Relaxed structures: Ba3MgO

In Ba3MgO, a fraction x of the Mg atoms was replaced by Pb. Every composition used one cell of 10 atoms with 2 of these sites, and the atoms and the lattice relaxed.

Ba3MgO (Pm-3m), relaxed in WC (Quantum ESPRESSO):
{"group": "Pm-3m", "cell": {"a": 5.52}, "sites": [["Ba", "3c", 0, 0.5, 0.5], ["Mg", "1a", 0, 0, 0], ["O", "1b", 0.5, 0.5, 0.5]]}

Ba3MgO (Pm-3m), relaxed in r2SCAN+D3(BJ) (VASP):
{"group": "Pm-3m", "cell": {"a": 5.558}, "sites": [["Ba", "3c", 0, 0.5, 0.5], ["Mg", "1a", 0, 0, 0], ["O", "1b", 0.5, 0.5, 0.5]]}

Ba3MgO (Pm-3m), relaxed in mBEEF (VASP):
{"group": "Pm-3m", "cell": {"a": 5.621}, "sites": [["Ba", "3c", 0, 0.5, 0.5], ["Mg", "1a", 0, 0, 0], ["O", "1b", 0.5, 0.5, 0.5]]}

Ba3MgO (Pm-3m), relaxed in HSE06 (our DFT code):
{"group": "Pm-3m", "cell": {"a": 5.608}, "sites": [["Ba", "3c", 0, 0.5, 0.5], ["Mg", "1a", 0, 0, 0], ["O", "1b", 0.5, 0.5, 0.5]]}

Ba6MgPbO2 (Fm-3m), relaxed in PBEsol (our DFT code):
{"group": "Fm-3m", "cell": {"a": 10.896}, "sites": [["Ba", "24d", 0, 0.25, 0.25], ["Mg", "4b", 0, 0, 0.5], ["O", "8c", 0.25, 0.25, 0.25], ["Pb", "4a", 0, 0, 0]]}

Ba6MgPbO2 (Fm-3m), relaxed in WC (Quantum ESPRESSO):
{"group": "Fm-3m", "cell": {"a": 10.941}, "sites": [["Ba", "24d", 0, 0.25, 0.25], ["Mg", "4b", 0, 0, 0.5], ["O", "8c", 0.25, 0.25, 0.25], ["Pb", "4a", 0, 0, 0]]}

Ba6MgPbO2 (Fm-3m), relaxed in r2SCAN+D3(BJ) (VASP):
{"group": "Fm-3m", "cell": {"a": 11.005}, "sites": [["Ba", "24d", 0, 0.25, 0.25], ["Mg", "4b", 0, 0, 0.5], ["O", "8c", 0.25, 0.25, 0.25], ["Pb", "4a", 0, 0, 0]]}

Ba6MgPbO2 (Fm-3m), relaxed in mBEEF (VASP):
{"group": "Fm-3m", "cell": {"a": 11.115}, "sites": [["Ba", "24d", 0, 0.25, 0.25], ["Mg", "4b", 0, 0, 0.5], ["O", "8c", 0.25, 0.25, 0.25], ["Pb", "4a", 0, 0, 0]]}

Ba6MgPbO2 (Fm-3m), relaxed in HSE06 (our DFT code):
{"group": "Fm-3m", "cell": {"a": 11.076}, "sites": [["Ba", "24d", 0, 0.25, 0.25], ["Mg", "4b", 0, 0, 0.5], ["O", "8c", 0.25, 0.25, 0.25], ["Pb", "4a", 0, 0, 0]]}

Ba3PbO (Pm-3m), relaxed in WC (Quantum ESPRESSO):
{"group": "Pm-3m", "cell": {"a": 5.434}, "sites": [["Ba", "3c", 0, 0.5, 0.5], ["O", "1b", 0.5, 0.5, 0.5], ["Pb", "1a", 0, 0, 0]]}

Ba3PbO (Pm-3m), relaxed in r2SCAN+D3(BJ) (VASP):
{"group": "Pm-3m", "cell": {"a": 5.461}, "sites": [["Ba", "3c", 0, 0.5, 0.5], ["O", "1b", 0.5, 0.5, 0.5], ["Pb", "1a", 0, 0, 0]]}

Ba3PbO (Pm-3m), relaxed in mBEEF (VASP):
{"group": "Pm-3m", "cell": {"a": 5.504}, "sites": [["Ba", "3c", 0, 0.5, 0.5], ["O", "1b", 0.5, 0.5, 0.5], ["Pb", "1a", 0, 0, 0]]}

Ba3PbO (Pm-3m), relaxed in HSE06 (our DFT code):
{"group": "Pm-3m", "cell": {"a": 5.485}, "sites": [["Ba", "3c", 0, 0.5, 0.5], ["O", "1b", 0.5, 0.5, 0.5], ["Pb", "1a", 0, 0, 0]]}
